Relaxed structures from a DFT study of Rh on Ga's site in GaN (P63mc)

They can include metastable forms and reference structures, such as a clean host or a free molecule. Learned potentials proposed many of the starting structures, and made any amorphous part.

A periodic cell (Ga35N36Rh, atomic moments summing to 1.7 μB), relaxed in r2SCAN:
72
Lattice="9.5516 0 0 4.7758 8.2719 0 0 0 10.3689" pbc="T T T"
Ga 3.195 1.829 0.013
Ga 4.759 4.584 0.001
Ga 7.924 4.624 0.017
Ga 11.14 4.607 0.012
Ga 6.376 7.304 0.018
N 6.396 1.841 1.943
N 12.755 7.371 1.943
N 3.209 1.837 1.959
N 4.779 4.593 1.952
N 7.964 4.605 1.964
N 11.159 4.613 1.959
N 6.38 7.347 1.964
N 9.562 7.355 1.951
N 9.622 1.874 2.06
Ga 1.634 0.91 2.619
Ga 4.802 0.92 2.587
Ga 7.996 0.936 2.589
Ga 3.188 3.675 2.597
Ga 6.375 3.679 2.59
Ga 9.567 3.712 2.616
Ga 4.785 6.433 2.59
Ga 7.973 6.438 2.602
Ga 11.16 6.45 2.587
N 4.788 0.921 4.538
N 7.977 0.927 4.548
N 3.189 3.678 4.549
N 6.372 3.684 4.539
N 4.786 6.431 4.539
N 7.971 6.439 4.549
N 11.153 6.441 4.539
N 1.613 0.914 4.569
N 9.559 3.694 4.567
Ga 3.199 1.84 5.19
Ga 6.375 1.846 5.167
Ga 9.573 1.849 5.182
Ga 4.779 4.596 5.186
Ga 7.96 4.602 5.186
Ga 11.154 4.605 5.19
Ga 6.375 7.347 5.186
Ga 9.562 7.357 5.185
Ga 12.748 7.353 5.168
N 3.181 1.83 7.141
N 6.353 1.843 7.114
N 9.554 1.836 7.142
N 4.764 4.585 7.138
N 7.942 4.595 7.131
N 11.138 4.592 7.142
N 6.362 7.333 7.132
N 9.55 7.349 7.137
N 12.735 7.334 7.114
Ga 7.943 0.907 7.712
Ga 1.593 0.895 7.767
Ga 4.776 0.915 7.772
Ga 3.172 3.667 7.78
Ga 6.359 3.673 7.773
Ga 9.533 3.684 7.767
Ga 4.771 6.423 7.772
Ga 7.957 6.429 7.778
Ga 11.142 6.431 7.773
N 7.898 0.882 9.634
N 1.668 0.819 9.72
N 4.784 0.918 9.726
N 3.165 3.664 9.734
N 6.356 3.682 9.728
N 9.504 3.791 9.717
N 4.776 6.419 9.727
N 7.97 6.438 9.725
N 11.148 6.438 9.725
Rh 9.571 1.846 10.344
Ga 6.373 1.846 10.359
Ga 9.555 7.353 10.368
Ga 12.746 7.351 10.358

A periodic cell (Ga35N36Rh, charge +2), relaxed in r2SCAN:
72
Lattice="9.5516 0 0 4.7758 8.2719 0 0 0 10.3689" pbc="T T T"
Ga 3.236 1.879 0.028
Ga 6.323 1.877 0.028
Ga 4.788 4.601 0.009
Ga 7.921 4.625 0.024
Ga 11.205 4.617 0.026
Ga 6.376 7.301 0.025
Ga 12.746 7.291 0.027
Ga 9.557 7.353 0.014
N 9.557 1.836 1.907
N 3.194 1.841 1.957
N 6.366 1.842 1.956
N 4.781 4.595 1.955
N 7.959 4.598 1.954
N 11.155 4.596 1.955
N 6.373 7.345 1.955
N 12.74 7.344 1.956
N 9.557 7.352 1.955
Ga 1.639 0.893 2.599
Ga 4.78 0.911 2.61
Ga 7.919 0.893 2.601
Ga 3.196 3.679 2.612
Ga 6.366 3.681 2.611
Ga 9.555 3.725 2.6
Ga 4.782 6.425 2.61
Ga 7.971 6.436 2.609
Ga 11.141 6.435 2.609
N 1.594 0.924 4.537
N 7.97 0.923 4.538
N 9.559 3.674 4.538
N 4.782 0.921 4.552
N 3.193 3.68 4.553
N 6.374 3.68 4.553
N 4.784 6.435 4.552
N 7.967 6.436 4.552
N 11.15 6.436 4.551
Ga 3.195 1.846 5.178
Ga 6.369 1.846 5.178
Ga 9.558 1.841 5.172
Ga 4.783 4.599 5.19
Ga 7.961 4.6 5.181
Ga 11.157 4.599 5.179
Ga 6.374 7.35 5.18
Ga 12.743 7.348 5.177
Ga 9.558 7.355 5.187
N 3.187 1.839 7.138
N 6.368 1.839 7.139
N 9.552 1.834 7.141
N 4.781 4.595 7.141
N 7.963 4.595 7.143
N 11.149 4.593 7.139
N 12.739 7.347 7.138
N 6.372 7.352 7.142
N 9.556 7.351 7.138
Ga 1.603 0.916 7.714
Ga 7.95 0.909 7.707
Ga 9.557 3.683 7.713
Ga 4.777 0.914 7.757
Ga 3.193 3.679 7.766
Ga 6.368 3.678 7.767
Ga 4.78 6.428 7.766
Ga 7.969 6.436 7.763
Ga 11.142 6.433 7.758
N 1.601 0.933 9.733
N 4.779 0.915 9.722
N 7.949 0.912 9.729
N 3.199 3.683 9.724
N 6.378 3.681 9.725
N 9.568 3.676 9.727
N 4.786 6.439 9.725
N 7.975 6.44 9.72
N 11.144 6.435 9.721
Rh 9.539 1.83 10.318

A periodic cell (Ga35N36Rh, charge -2, atomic moments summing to 1.8 μB), relaxed in r2SCAN:
72
Lattice="9.5516 0 0 4.7758 8.2719 0 0 0 10.3689" pbc="T T T"
Rh 9.578 1.824 0.446
N 3.198 1.837 1.936
N 6.358 1.837 1.935
N 4.779 4.596 1.948
N 7.958 4.608 1.94
N 11.151 4.606 1.939
N 6.378 7.344 1.94
N 12.732 7.344 1.937
N 9.555 7.352 1.943
N 9.544 1.846 2.521
Ga 1.622 0.905 2.596
Ga 4.778 0.922 2.568
Ga 7.926 0.9 2.601
Ga 3.179 3.672 2.57
Ga 6.379 3.672 2.571
Ga 9.554 3.721 2.607
Ga 4.778 6.444 2.57
Ga 7.96 6.433 2.57
Ga 11.149 6.432 2.57
N 4.783 0.919 4.526
N 3.192 3.68 4.528
N 6.375 3.678 4.529
N 4.781 6.437 4.527
N 7.967 6.436 4.527
N 11.148 6.437 4.528
N 1.652 0.893 4.575
N 7.914 0.892 4.578
N 9.56 3.743 4.581
Ga 9.558 1.842 5.061
Ga 3.202 1.84 5.185
Ga 6.363 1.839 5.187
Ga 4.783 4.599 5.169
Ga 7.962 4.608 5.19
Ga 11.156 4.609 5.19
Ga 6.38 7.348 5.184
Ga 12.735 7.347 5.187
Ga 9.557 7.355 5.174
N 3.202 1.847 7.12
N 6.356 1.845 7.123
N 9.554 1.834 7.05
N 4.78 4.593 7.121
N 7.949 4.599 7.126
N 11.162 4.6 7.127
N 6.369 7.332 7.119
N 12.739 7.332 7.123
N 9.555 7.351 7.128
Ga 1.578 0.926 7.746
Ga 4.778 0.921 7.788
Ga 7.98 0.926 7.751
Ga 9.555 3.649 7.758
Ga 3.188 3.675 7.776
Ga 6.371 3.674 7.776
Ga 4.779 6.431 7.774
Ga 7.96 6.43 7.788
Ga 11.149 6.43 7.79
N 1.67 0.881 9.632
N 7.906 0.886 9.641
N 9.56 3.74 9.65
N 4.784 0.926 9.73
N 3.201 3.684 9.722
N 6.368 3.683 9.723
N 4.784 6.427 9.721
N 7.967 6.434 9.728
N 11.154 6.433 9.731
Ga 3.151 1.831 10.337
Ga 6.415 1.831 10.337
Ga 7.996 4.57 10.339
Ga 11.123 4.567 10.34
Ga 6.365 7.394 10.338
Ga 9.559 7.355 10.349
Ga 12.755 7.395 10.338
Ga 4.784 4.599 10.361

A periodic cell (Ga35N36Rh, charge -4), relaxed in r2SCAN:
72
Lattice="9.5516 0 0 4.7758 8.2719 0 0 0 10.3689" pbc="T T T"
Ga 2.981 1.857 0.036
Ga 11.107 4.533 0.001
Ga 12.761 7.405 -0.001
Ga 6.24 7.506 0.04
Rh 10.057 1.541 0.29
N 3.279 1.842 2.044
N 6.367 1.826 1.961
N 4.779 4.584 1.954
N 7.96 4.584 1.959
N 11.148 4.595 1.975
N 6.399 7.251 2.044
N 9.562 7.335 1.967
N 12.728 7.335 1.972
N 9.446 1.884 2.339
Ga 1.562 0.924 2.396
Ga 4.806 0.9 2.603
Ga 7.928 0.9 2.613
Ga 3.187 3.663 2.584
Ga 6.379 3.658 2.582
Ga 9.543 3.693 2.608
Ga 4.775 6.421 2.583
Ga 7.982 6.399 2.599
Ga 11.147 6.419 2.59
N 1.616 0.902 4.511
N 3.184 3.7 4.539
N 4.75 6.416 4.536
N 4.804 0.89 4.56
N 7.914 0.884 4.591
N 6.371 3.667 4.553
N 9.554 3.727 4.588
N 7.993 6.413 4.554
N 11.137 6.432 4.56
Ga 3.197 1.835 5.101
Ga 9.549 1.836 5.067
Ga 6.373 7.336 5.096
Ga 6.362 1.827 5.229
Ga 4.777 4.591 5.192
Ga 7.961 4.597 5.227
Ga 11.146 4.601 5.21
Ga 9.553 7.346 5.232
Ga 12.726 7.34 5.212
N 9.51 1.847 7.041
N 3.215 1.873 7.025
N 6.343 7.283 7.019
N 4.772 4.585 7.132
N 11.141 4.598 7.146
N 12.719 7.332 7.147
N 6.34 1.838 7.163
N 7.937 4.599 7.16
N 9.53 7.354 7.182
Ga 1.58 0.907 7.558
Ga 4.721 0.939 7.842
Ga 7.966 0.923 7.822
Ga 9.54 3.646 7.825
Ga 3.174 3.659 7.778
Ga 6.359 3.67 7.813
Ga 4.775 6.43 7.778
Ga 11.129 6.426 7.843
Ga 7.906 6.452 7.84
N 1.913 0.715 9.311
N 7.889 0.892 9.702
N 3.198 3.701 9.712
N 9.535 3.756 9.699
N 4.751 6.402 9.71
N 4.74 0.957 9.783
N 6.359 3.674 9.752
N 7.904 6.438 9.777
N 11.134 6.432 9.776
Ga 6.384 1.814 10.364
Ga 4.772 4.593 10.362
Ga 7.982 4.585 10.361
Ga 9.51 7.367 10.362

A periodic cell (Ga35N36Rh, charge -3, atomic moments summing to 0.9 μB), relaxed in r2SCAN:
72
Lattice="9.5516 0 0 4.7758 8.2719 0 0 0 10.3689" pbc="T T T"
Ga 6.298 7.447 0.015
Ga 12.801 7.428 0
Rh 9.593 1.527 0.533
N 3.208 1.832 1.928
N 6.356 1.833 1.924
N 7.957 4.609 1.942
N 11.155 4.609 1.942
N 4.78 4.581 1.951
N 6.396 7.293 1.985
N 9.557 7.346 1.952
N 12.721 7.302 1.966
Ga 1.584 0.903 2.513
Ga 7.971 0.902 2.517
Ga 4.782 0.918 2.563
N 9.545 1.944 2.58
Ga 3.173 3.663 2.566
Ga 6.388 3.663 2.567
Ga 9.554 3.778 2.629
Ga 4.78 6.429 2.577
Ga 7.971 6.423 2.589
Ga 11.146 6.424 2.586
N 1.656 0.887 4.539
N 4.784 0.914 4.524
N 7.912 0.885 4.54
N 3.188 3.68 4.528
N 6.379 3.677 4.529
N 4.78 6.426 4.535
N 7.975 6.435 4.545
N 11.143 6.437 4.544
N 9.56 3.778 4.605
Ga 9.559 1.852 4.987
Ga 3.196 1.833 5.163
Ga 6.372 1.831 5.169
Ga 4.783 4.591 5.169
Ga 7.96 4.615 5.214
Ga 11.16 4.615 5.212
Ga 6.38 7.352 5.165
Ga 9.559 7.355 5.19
Ga 12.736 7.352 5.173
N 9.552 1.852 7.015
N 6.354 1.848 7.109
N 3.206 1.85 7.102
N 4.779 4.587 7.117
N 7.942 4.608 7.145
N 11.165 4.606 7.145
N 6.364 7.332 7.1
N 12.74 7.331 7.109
N 9.553 7.351 7.143
Ga 1.57 0.933 7.711
Ga 7.988 0.931 7.721
Ga 4.777 0.924 7.788
Ga 3.187 3.672 7.781
Ga 6.37 3.672 7.782
Ga 9.553 3.651 7.795
Ga 4.779 6.43 7.767
Ga 7.946 6.443 7.815
Ga 11.156 6.438 7.813
N 1.688 0.887 9.579
N 7.898 0.885 9.598
N 4.786 0.935 9.728
N 3.196 3.689 9.724
N 6.369 3.688 9.725
N 9.553 3.782 9.679
N 4.78 6.408 9.704
N 7.934 6.471 9.75
N 11.171 6.459 9.749
Ga 3.14 1.835 10.329
Ga 6.43 1.833 10.327
Ga 7.997 4.595 10.341
Ga 11.114 4.583 10.341
Ga 4.782 4.596 10.363
Ga 9.554 7.359 10.353

A periodic cell (Ga35N36Rh, charge -1, atomic moments summing to 2.6 μB), relaxed in r2SCAN:
72
Lattice="9.5516 0 0 4.7758 8.2719 0 0 0 10.3689" pbc="T T T"
Rh 9.584 1.832 0.048
N 9.554 7.351 1.946
N 3.186 1.835 1.954
N 6.369 1.836 1.954
N 4.778 4.595 1.95
N 7.963 4.596 1.954
N 11.144 4.596 1.954
N 6.372 7.353 1.954
N 12.736 7.353 1.954
N 9.55 1.838 2.172
Ga 1.597 0.916 2.615
Ga 4.778 0.917 2.58
Ga 7.955 0.915 2.617
Ga 3.182 3.674 2.582
Ga 6.374 3.674 2.583
Ga 9.553 3.683 2.616
Ga 4.778 6.437 2.583
Ga 7.963 6.433 2.581
Ga 11.146 6.433 2.58
N 4.783 0.919 4.534
N 3.193 3.68 4.535
N 6.372 3.679 4.537
N 4.782 6.433 4.537
N 7.968 6.437 4.535
N 11.149 6.437 4.535
N 1.615 0.913 4.575
N 7.952 0.913 4.576
N 9.559 3.697 4.575
Ga 3.199 1.843 5.183
Ga 6.367 1.842 5.185
Ga 9.559 1.842 5.173
Ga 4.782 4.598 5.183
Ga 7.961 4.603 5.184
Ga 11.156 4.603 5.185
Ga 6.376 7.348 5.184
Ga 12.74 7.349 5.185
Ga 9.558 7.355 5.181
N 3.199 1.845 7.123
N 6.359 1.846 7.125
N 9.555 1.835 7.13
N 4.779 4.594 7.134
N 7.95 4.6 7.124
N 11.159 4.6 7.125
N 6.37 7.336 7.123
N 12.74 7.338 7.125
N 9.555 7.352 7.134
Ga 1.605 0.911 7.759
Ga 4.779 0.921 7.785
Ga 7.954 0.913 7.763
Ga 3.186 3.675 7.778
Ga 6.371 3.675 7.779
Ga 9.554 3.685 7.763
Ga 4.779 6.433 7.778
Ga 7.961 6.431 7.785
Ga 11.149 6.431 7.785
N 1.741 0.838 9.658
N 4.787 0.924 9.73
N 7.843 0.852 9.667
N 3.194 3.68 9.729
N 6.371 3.682 9.73
N 9.556 3.828 9.664
N 4.783 6.433 9.73
N 7.969 6.435 9.728
N 11.152 6.436 9.73
Ga 3.193 1.836 10.363
Ga 6.376 1.838 10.364
Ga 4.781 4.598 10.364
Ga 7.97 4.602 10.362
Ga 11.144 4.6 10.362
Ga 6.381 7.354 10.363
Ga 9.558 7.356 10.355
Ga 12.739 7.36 10.364

A periodic cell (Ga69N70Rh, atomic moments summing to 1.7 μB), relaxed in r2SCAN:
140
Lattice="9.5516 5.5146 -5.1844 3.1839 11.0292 5.1844 11.1435 -2.7573 5.1844" pbc="T T T"
N 7.956 4.589 -3.231
N 11.144 4.587 -3.229
N 9.564 7.368 -3.226
Ga 6.364 3.673 -2.589
Ga 9.548 3.676 -2.591
Ga 7.952 6.432 -2.616
Ga 11.159 6.427 -2.604
N 1.717 0.828 -0.653
N 7.962 6.435 -0.659
N 6.367 3.675 -0.638
N 9.548 3.677 -0.639
N 12.728 3.675 -0.638
N 15.894 3.674 -0.634
N 11.142 6.432 -0.649
N 14.325 6.433 -0.632
N 9.55 9.192 -0.645
N 12.735 9.19 -0.631
N 11.143 11.945 -0.632
Ga 3.214 1.837 0.009
Ga 6.381 1.839 0.007
Ga 9.551 1.841 0
Ga 12.738 1.84 0.002
Ga 4.777 4.595 0.004
Ga 7.956 4.599 -0.008
Ga 11.139 4.595 -0.002
Ga 14.315 4.595 0.006
Ga 17.491 4.595 0.002
Ga 6.368 7.348 -0.008
Ga 9.55 7.353 -0.011
Ga 12.731 7.352 0.003
Ga 15.915 7.355 0.004
Ga 7.956 10.107 -0.002
Ga 11.142 10.107 0.004
Ga 14.327 10.109 0.007
Ga 12.737 12.861 0.005
N 7.956 4.598 1.945
N 6.369 7.348 1.946
N 9.55 7.353 1.943
N 4.775 -0.919 1.956
N 3.195 1.84 1.959
N 6.371 1.84 1.959
N 9.547 1.846 1.952
N 12.739 1.843 1.955
N 15.917 1.837 1.957
N 1.6 4.605 1.961
N 4.775 4.595 1.956
N 11.142 4.596 1.951
N 14.324 4.597 1.957
N 17.502 4.597 1.954
N 12.733 7.354 1.957
N 15.917 7.356 1.958
N 19.094 7.36 1.959
N 7.959 10.109 1.952
N 11.144 10.108 1.958
N 14.327 10.11 1.961
N 17.507 10.112 1.96
N 9.552 12.864 1.957
N 12.737 12.865 1.958
N 15.918 12.863 1.96
Ga 4.782 0.917 2.6
Ga 7.961 0.921 2.598
Ga 11.14 0.946 2.595
Ga 14.326 0.918 2.597
Ga 3.186 3.677 2.601
Ga 6.369 3.678 2.595
Ga 9.546 3.685 2.592
Ga 12.734 3.681 2.598
Ga 15.913 3.675 2.595
Ga 4.778 6.433 2.595
Ga 7.96 6.434 2.588
Ga 11.14 6.434 2.592
Ga 14.326 6.435 2.594
Ga 17.508 6.432 2.594
Ga 20.696 6.456 2.584
Ga 6.371 9.182 2.592
Ga 9.55 9.189 2.592
Ga 12.737 9.192 2.603
Ga 15.917 9.193 2.604
Ga 19.101 9.197 2.596
Ga 7.963 11.946 2.598
Ga 11.144 11.947 2.595
Ga 14.327 11.946 2.604
Ga 17.513 11.95 2.597
Ga 15.922 14.703 2.595
N 9.439 -1.909 4.517
N 7.955 0.92 4.55
N 14.328 0.917 4.55
N 11.131 1.067 4.545
N 6.367 3.677 4.549
N 9.541 3.704 4.544
N 12.748 3.699 4.548
N 15.918 3.674 4.547
N 4.778 6.43 4.549
N 7.965 6.435 4.542
N 11.145 6.436 4.544
N 14.331 6.437 4.544
N 17.511 6.429 4.545
N 3.184 9.182 4.549
N 6.388 9.164 4.544
N 9.555 9.189 4.545
N 19.099 9.185 4.547
N 7.987 11.946 4.548
N 11.151 11.948 4.546
N 17.51 11.947 4.549
N 12.741 9.193 4.561
N 15.918 9.193 4.561
N 14.329 11.945 4.561
N 20.681 11.925 4.55
Rh 11.179 -0.894 5.123
Ga 9.521 1.874 5.196
Ga 12.755 1.866 5.198
Ga 7.953 4.606 5.19
Ga 11.145 4.599 5.187
Ga 14.335 4.605 5.191
Ga 6.375 7.34 5.189
Ga 12.737 7.349 5.185
Ga 15.92 7.349 5.182
Ga 9.554 7.354 5.188
Ga 4.792 10.066 5.19
Ga 7.964 10.109 5.187
Ga 11.142 10.112 5.186
Ga 14.329 10.111 5.212
Ga 17.514 10.112 5.187
Ga 20.689 10.099 5.191
Ga 22.277 12.844 5.186
Ga 19.101 12.866 5.188
N 11.143 4.594 7.14
N 14.331 4.596 7.143
N 12.736 7.341 7.134
N 15.922 7.342 7.131
N 9.553 7.353 7.142
N 11.136 10.115 7.135
N 17.517 10.112 7.138
N 14.329 10.111 7.189
Ga 12.738 3.684 7.785
Ga 11.142 6.43 7.784
Ga 14.33 6.433 7.781
Ga 9.549 9.191 7.785
Ga 12.712 9.175 7.777
Ga 15.942 9.171 7.776

A periodic cell (Ga69N70Rh, charge +2), relaxed in r2SCAN:
140
Lattice="9.5516 5.5146 -5.1844 3.1839 11.0292 5.1844 11.1435 -2.7573 5.1844" pbc="T T T"
N 9.553 7.352 -3.285
N 7.958 4.59 -3.232
N 11.145 4.59 -3.233
Ga 6.356 3.667 -2.588
Ga 9.552 3.667 -2.583
Ga 7.919 6.41 -2.589
Ga 11.187 6.411 -2.594
N 7.964 6.435 -0.658
N 11.137 6.435 -0.66
N 9.551 9.182 -0.66
N 1.588 0.922 -0.638
N 6.368 3.675 -0.641
N 9.552 3.673 -0.64
N 12.739 3.675 -0.642
N 15.924 3.672 -0.643
N 14.326 6.432 -0.639
N 12.739 9.191 -0.637
N 11.143 11.945 -0.64
Ga 6.371 1.84 -0.001
Ga 9.546 1.834 -0.012
Ga 12.739 1.838 -0.012
Ga 3.236 1.869 0.02
Ga 4.79 4.603 0.006
Ga 7.961 4.591 -0.004
Ga 11.144 4.592 -0.008
Ga 14.321 4.599 0.002
Ga 17.457 4.626 0.022
Ga 6.366 7.356 -0.004
Ga 9.551 7.351 -0.002
Ga 12.734 7.355 0
Ga 15.906 7.362 0.003
Ga 7.958 10.111 -0.008
Ga 11.146 10.106 0
Ga 14.332 10.112 0.004
Ga 12.737 12.849 0.003
N 7.959 4.597 1.945
N 11.143 4.598 1.943
N 6.369 7.352 1.946
N 9.552 7.353 1.942
N 12.732 7.351 1.948
N 19.099 7.355 1.95
N 7.961 10.108 1.943
N 11.14 10.108 1.948
N 17.513 10.11 1.95
N 4.778 -0.918 1.952
N 3.191 1.843 1.952
N 6.369 1.839 1.95
N 9.548 1.841 1.952
N 12.738 1.84 1.952
N 15.918 1.837 1.953
N 1.599 4.599 1.951
N 4.776 4.596 1.953
N 14.326 4.594 1.952
N 17.506 4.597 1.953
N 15.919 7.352 1.953
N 14.328 10.11 1.957
N 9.549 12.867 1.952
N 12.734 12.868 1.953
N 15.921 12.868 1.95
Ga 11.143 0.931 2.524
Ga 4.789 0.915 2.598
Ga 7.955 0.922 2.583
Ga 14.329 0.921 2.585
Ga 3.194 3.683 2.607
Ga 6.37 3.679 2.591
Ga 9.551 3.686 2.58
Ga 12.731 3.684 2.582
Ga 15.905 3.672 2.597
Ga 4.779 6.434 2.592
Ga 7.962 6.435 2.586
Ga 11.141 6.435 2.588
Ga 14.324 6.435 2.588
Ga 17.503 6.439 2.602
Ga 20.697 6.482 2.591
Ga 6.375 9.186 2.581
Ga 9.551 9.188 2.587
Ga 12.733 9.19 2.586
Ga 15.92 9.192 2.589
Ga 19.102 9.205 2.593
Ga 7.963 11.94 2.583
Ga 11.142 11.944 2.587
Ga 14.328 11.948 2.588
Ga 17.513 11.949 2.586
Ga 15.932 14.697 2.593
N 9.55 -1.842 4.544
N 7.958 0.919 4.541
N 11.146 0.919 4.54
N 14.332 0.921 4.541
N 6.37 3.675 4.543
N 9.559 3.674 4.537
N 12.73 3.672 4.538
N 15.92 3.675 4.544
N 4.778 6.434 4.543
N 7.963 6.434 4.538
N 11.143 6.43 4.541
N 14.325 6.429 4.542
N 17.511 6.435 4.544
N 3.184 9.187 4.541
N 6.369 9.197 4.538
N 9.549 9.19 4.541
N 12.733 9.188 4.546
N 15.92 9.19 4.547
N 19.105 9.193 4.542
N 7.952 11.943 4.539
N 11.139 11.946 4.542
N 14.328 11.947 4.546
N 17.515 11.948 4.542
N 20.695 11.952 4.541
Rh 11.138 -0.919 5.126
Ga 9.498 1.871 5.202
Ga 12.789 1.868 5.203
Ga 7.955 4.602 5.182
Ga 11.143 4.602 5.186
Ga 14.332 4.597 5.184
Ga 6.372 7.344 5.182
Ga 12.733 7.347 5.171
Ga 15.915 7.349 5.174
Ga 9.552 7.353 5.18
Ga 4.777 10.046 5.203
Ga 7.965 10.106 5.186
Ga 11.138 10.109 5.171
Ga 14.324 10.108 5.16
Ga 17.513 10.111 5.173
Ga 20.695 10.102 5.187
Ga 22.287 12.803 5.206
Ga 19.099 12.864 5.187
N 11.146 4.596 7.136
N 14.328 4.596 7.135
N 12.735 7.348 7.137
N 15.918 7.349 7.138
N 9.552 7.353 7.134
N 11.139 10.112 7.137
N 14.325 10.109 7.141
N 17.513 10.111 7.138
Ga 12.723 9.183 7.708
Ga 15.927 9.185 7.71
Ga 12.738 3.689 7.782
Ga 11.136 6.432 7.77
Ga 14.327 6.428 7.768
Ga 9.547 9.185 7.77

A periodic cell (Ga69N70Rh, charge -1, atomic moments summing to 2.6 μB), relaxed in r2SCAN:
140
Lattice="9.5516 5.5146 -5.1844 3.1839 11.0292 5.1844 11.1435 -2.7573 5.1844" pbc="T T T"
N 7.956 4.592 -3.224
N 11.146 4.594 -3.225
N 9.55 7.353 -3.028
Ga 6.369 3.676 -2.587
Ga 9.551 3.685 -2.592
Ga 7.954 6.431 -2.569
Ga 11.146 6.432 -2.568
N 1.741 0.837 -0.699
N 6.369 3.673 -0.631
N 9.549 3.679 -0.636
N 12.727 3.676 -0.639
N 15.889 3.676 -0.635
N 7.944 6.424 -0.604
N 11.159 6.422 -0.603
N 14.327 6.434 -0.63
N 9.55 9.209 -0.602
N 12.732 9.188 -0.63
N 11.145 11.947 -0.63
Ga 3.196 1.834 0.004
Ga 6.381 1.838 0.01
Ga 9.553 1.84 -0.004
Ga 12.742 1.84 -0.005
Ga 4.775 4.595 0.005
Ga 7.956 4.593 0.012
Ga 11.141 4.589 0.013
Ga 14.315 4.594 0.005
Ga 17.502 4.589 0.001
Ga 6.363 7.352 0.012
Ga 9.551 7.353 -0.011
Ga 12.736 7.351 0.013
Ga 15.922 7.352 0.004
Ga 7.953 10.111 0.013
Ga 11.143 10.112 0.014
Ga 14.322 10.107 0.004
Ga 12.736 12.871 0.004
N 9.542 1.843 1.939
N 12.748 1.845 1.938
N 4.774 -0.918 1.956
N 3.188 1.837 1.963
N 6.368 1.84 1.963
N 15.922 1.84 1.958
N 1.592 4.6 1.964
N 4.774 4.595 1.961
N 7.957 4.593 1.964
N 11.142 4.589 1.966
N 14.325 4.598 1.957
N 17.506 4.595 1.96
N 6.364 7.353 1.965
N 9.552 7.353 1.954
N 12.739 7.355 1.965
N 15.921 7.355 1.957
N 19.102 7.356 1.96
N 7.953 10.113 1.966
N 11.147 10.113 1.966
N 14.327 10.11 1.956
N 17.509 10.113 1.957
N 9.553 12.865 1.957
N 12.738 12.869 1.957
N 15.92 12.865 1.957
Ga 4.774 0.919 2.6
Ga 7.963 0.918 2.597
Ga 11.146 0.934 2.587
Ga 14.328 0.92 2.595
Ga 3.177 3.673 2.597
Ga 6.366 3.677 2.6
Ga 9.549 3.671 2.604
Ga 12.738 3.673 2.605
Ga 15.919 3.678 2.598
Ga 4.774 6.433 2.6
Ga 7.961 6.435 2.593
Ga 11.142 6.431 2.593
Ga 14.331 6.433 2.596
Ga 17.517 6.43 2.593
Ga 20.694 6.438 2.617
Ga 6.361 9.193 2.605
Ga 9.549 9.191 2.593
Ga 12.737 9.192 2.602
Ga 15.919 9.192 2.596
Ga 19.104 9.189 2.592
Ga 14.328 11.949 2.596
Ga 7.958 11.952 2.605
Ga 11.144 11.952 2.596
Ga 17.515 11.951 2.593
Ga 15.917 14.708 2.592
N 9.41 -1.92 4.488
N 7.957 0.921 4.549
N 14.333 0.922 4.549
N 11.146 1.083 4.487
N 7.963 6.434 4.548
N 11.143 6.435 4.545
N 14.333 6.439 4.544
N 17.513 6.429 4.548
N 3.185 9.187 4.549
N 9.553 9.188 4.545
N 15.922 9.193 4.546
N 19.1 9.183 4.545
N 11.152 11.949 4.544
N 14.331 11.948 4.546
N 17.514 11.949 4.541
N 20.681 11.921 4.55
N 6.364 3.678 4.554
N 9.537 3.698 4.554
N 12.752 3.702 4.554
N 15.918 3.677 4.554
N 4.776 6.428 4.554
N 6.381 9.166 4.554
N 12.737 9.191 4.55
N 7.993 11.949 4.554
Rh 11.152 -0.921 5.213
Ga 9.555 1.847 5.186
Ga 12.736 1.849 5.188
Ga 7.956 4.602 5.188
Ga 11.144 4.594 5.186
Ga 14.333 4.606 5.194
Ga 6.372 7.345 5.188
Ga 12.737 7.349 5.182
Ga 9.555 7.354 5.189
Ga 15.922 7.352 5.18
Ga 4.786 10.108 5.186
Ga 7.959 10.111 5.186
Ga 11.141 10.113 5.182
Ga 14.329 10.111 5.192
Ga 17.517 10.114 5.179
Ga 20.688 10.1 5.19
Ga 19.105 12.868 5.187
Ga 22.277 12.863 5.186
N 11.143 4.594 7.14
N 14.328 4.596 7.147
N 12.735 7.341 7.125
N 15.918 7.342 7.123
N 9.554 7.355 7.141
N 11.132 10.117 7.124
N 14.328 10.111 7.141
N 17.524 10.118 7.123
Ga 12.735 3.676 7.784
Ga 11.146 6.432 7.785
Ga 14.327 6.438 7.781
Ga 9.551 9.195 7.785
Ga 12.724 9.185 7.773
Ga 15.934 9.186 7.77
